Relaxed structures: PbTiO3

Shear strain was applied to PbTiO3 between [100] and [001]. The strain is the decrease of the right angle between them, in hundredths of a radian. Only the atoms relaxed in the strained cells.

PbTiO3 (P4mm), +1.2% shear strain between [100] and [001], relaxed in r2SCAN (VASP):
{"group": "Pm", "cell": {"a": 3.868, "b": 3.868, "c": 4.356, "beta": 90.69}, "sites": [["O", "1a", 0.4972, 0, 0.622], ["O", "1b", 0.4979, 0.5, 0.124], ["O", "1b", 0.999, 0.5, 0.622], ["Pb", "1a", 0.0051, 0, 0.9847], ["Ti", "1b", 0.5008, 0.5, 0.5284]]}

PbTiO3 (P4mm), +1.2% shear strain between [100] and [001], relaxed in PBEsol (Quantum ESPRESSO):
{"group": "Pm", "cell": {"a": 3.873, "b": 3.873, "c": 4.173, "beta": 90.69}, "sites": [["O", "1a", 0.4962, 0, 0.616], ["O", "1b", 0.4978, 0.5, 0.1114], ["O", "1b", 0.9984, 0.5, 0.616], ["Pb", "1a", 0.0057, 0, 0.0014], ["Ti", "1b", 0.5019, 0.5, 0.5364]]}

PbTiO3 (P4mm), +1.2% shear strain between [100] and [001], relaxed in LDA (SIESTA) (doubtful: it relaxed to a cell whose proportions differ from the given one's by over 8%):
{"group": "Pm", "cell": {"a": 3.883, "b": 3.883, "c": 3.962, "beta": 90.69}, "sites": [["O", "1a", 0.4908, 0, 0.5994], ["O", "1b", 0.4934, 0.5, 0.0906], ["O", "1b", 0.9957, 0.5, 0.5993], ["Pb", "1a", 0.0122, 0, 0.0393], ["Ti", "1b", 0.5079, 0.5, 0.5527]]}

PbTiO3 (P4mm), +2.4% shear strain between [100] and [001], relaxed in r2SCAN (VASP):
{"group": "Pm", "cell": {"a": 3.869, "b": 3.868, "c": 4.356, "beta": 91.38}, "sites": [["O", "1a", 0.4944, 0, 0.6218], ["O", "1b", 0.4957, 0.5, 0.124], ["O", "1b", 0.9979, 0.5, 0.622], ["Pb", "1a", 0.0102, 0, 0.9849], ["Ti", "1b", 0.5017, 0.5, 0.5285]]}

PbTiO3 (P4mm), +2.4% shear strain between [100] and [001], relaxed in PBEsol (Quantum ESPRESSO):
{"group": "Pm", "cell": {"a": 3.873, "b": 3.873, "c": 4.173, "beta": 91.38}, "sites": [["O", "1a", 0.4926, 0, 0.6158], ["O", "1b", 0.4956, 0.5, 0.1114], ["O", "1b", 0.9969, 0.5, 0.616], ["Pb", "1a", 0.0112, 0, 0.0015], ["Ti", "1b", 0.5036, 0.5, 0.5365]]}

PbTiO3 (P4mm), +2.4% shear strain between [100] and [001], relaxed in LDA (SIESTA) (doubtful: it relaxed to a cell whose proportions differ from the given one's by over 8%):
{"group": "Pm", "cell": {"a": 3.883, "b": 3.883, "c": 3.962, "beta": 91.38}, "sites": [["O", "1a", 0.4869, 0, 0.5991], ["O", "1b", 0.4909, 0.5, 0.0903], ["O", "1b", 0.9941, 0.5, 0.5988], ["Pb", "1a", 0.0178, 0, 0.0398], ["Ti", "1b", 0.5104, 0.5, 0.5531]]}

PbTiO3 (P4mm), +3.6% shear strain between [100] and [001], relaxed in r2SCAN (VASP):
{"group": "Pm", "cell": {"a": 3.869, "b": 3.868, "c": 4.357, "beta": 92.06}, "sites": [["O", "1a", 0.4916, 0, 0.6216], ["O", "1b", 0.4937, 0.5, 0.124], ["O", "1b", 0.9969, 0.5, 0.6219], ["Pb", "1a", 0.0152, 0, 0.9851], ["Ti", "1b", 0.5026, 0.5, 0.5286]]}

PbTiO3 (P4mm), +3.6% shear strain between [100] and [001], relaxed in PBEsol (Quantum ESPRESSO):
{"group": "Pm", "cell": {"a": 3.873, "b": 3.873, "c": 4.174, "beta": 92.06}, "sites": [["O", "1a", 0.4894, 0, 0.6155], ["O", "1b", 0.4937, 0.5, 0.1113], ["O", "1b", 0.9956, 0.5, 0.616], ["Pb", "1a", 0.0163, 0, 0.0017], ["Ti", "1b", 0.5051, 0.5, 0.5367]]}

PbTiO3 (P4mm), +3.6% shear strain between [100] and [001], relaxed in LDA (SIESTA):
{"group": "Pm", "cell": {"a": 3.884, "b": 3.883, "c": 3.962, "beta": 92.07}, "sites": [["O", "1a", 0.4847, 0, 0.5994], ["O", "1b", 0.4898, 0.5, 0.0904], ["O", "1b", 0.9934, 0.5, 0.5989], ["Pb", "1a", 0.021, 0, 0.0391], ["Ti", "1b", 0.5112, 0.5, 0.5533]]}
